Computed properties of Au4GaSb (R3)

Au4GaSb was modelled from Au4GaSn (R3; itself made from Au5Sn by substitution) by replacing Sn by Sb.

We optimised the atoms and lattice with plane-wave PBEsol in VASP, keeping the symmetry. For comparison we relaxed it with the machine-learned potential PET-OMat-S.

Computing times, on virtual CPUs of a shared server
Method | k-points | One run
PBEsol (VASP) | 8×8×8 | 2.3 min on 1 CPU
PET-OMat-S | n/a | under 1 s on 1 CPU
One run is the wall time to compute the 6-atom cell from scratch, at fixed geometry with those k-points, plus any analysis of its bands, orbitals and charges, which differs between methods.

A machine-learned potential finds that this structure, once disturbed, distorts and gains at least 41 meV per atom.

The crystal is trigonal, R3 (No. 146, hexagonal axes), with a = 5.495 Å, c = 13.099 Å. Its sites are Ga 3a (0, 0, 0.6997); Sb 3a (0, 0, 0.9689); Au 3a (0, 0, 0.3322), 9b (0.2706, 0.3375, 0.1664).

At 0 K, PET-OMat-S finds it unstable, with imaginary vibration at the zone centre (down to 28i cm⁻¹).

Property | Method and value
Formation energy (eV/atom) | PBEsol gives 0.001, PET-OMat-S gives −0.014
Volume per atom (Å³) | PBEsol gives 19.03, PET-OMat-S gives 20.19

It has no band gap in PBEsol.